Relaxed structures: MnFePd2Ni4

The amount of Cu in strained MnFePd2Ni4 was varied, by putting it in place of one Pd atom (next to 4 Fe and 8 Ni) in cells of 32 and 16 atoms. In each cell the atoms and the lattice normal to the strained plane relaxed.

MnFePd2Ni4 (P4/mmm), under +0.5% of biaxial strain in the (001) plane, spin-polarized, relaxed in PBEsol (VASP):
{"group": "P4/mmm", "cell": {"a": 3.66, "c": 7.159}, "sites": [["Fe", "1a", 0, 0, 0], ["Mn", "1b", 0, 0, 0.5], ["Ni", "4i", 0, 0.5, 0.2457], ["Pd", "1c", 0.5, 0.5, 0], ["Pd", "1d", 0.5, 0.5, 0.5]]}

Cu substituting for Pd (next to 4 Fe and 8 Ni) in MnFePd2Ni4 (P4/mmm), under +0.5% of biaxial strain in the (001) plane, 12.5% Cu, spin-polarized, relaxed in PBEsol (VASP):
{"group": "I4/mmm", "cell": {"a": 7.319, "c": 14.187}, "sites": [["Cu", "2b", 0, 0, 0.5], ["Fe", "8h", 0.2481, 0.2481, 0.5], ["Mn", "8f", 0.25, 0.25, 0.25], ["Ni", "16n", 0, 0.2462, 0.3792], ["Ni", "16n", 0, 0.2505, 0.1228], ["Pd", "2a", 0, 0, 0], ["Pd", "4c", 0, 0.5, 0], ["Pd", "4d", 0, 0.5, 0.25], ["Pd", "4e", 0, 0, 0.2503]]}

Cu substituting for Pd (next to 4 Fe and 8 Ni) in MnFePd2Ni4 (P4/mmm), under +0.5% of biaxial strain in the (001) plane, 25% Cu, spin-polarized, relaxed in PBEsol (VASP):
{"group": "I4/mmm", "cell": {"a": 5.175, "c": 14.054}, "sites": [["Cu", "2a", 0, 0, 0], ["Fe", "4c", 0, 0.5, 0], ["Mn", "4d", 0, 0.5, 0.25], ["Ni", "16m", 0.2454, 0.2454, 0.1205], ["Pd", "2b", 0, 0, 0.5], ["Pd", "4e", 0, 0, 0.2518]]}
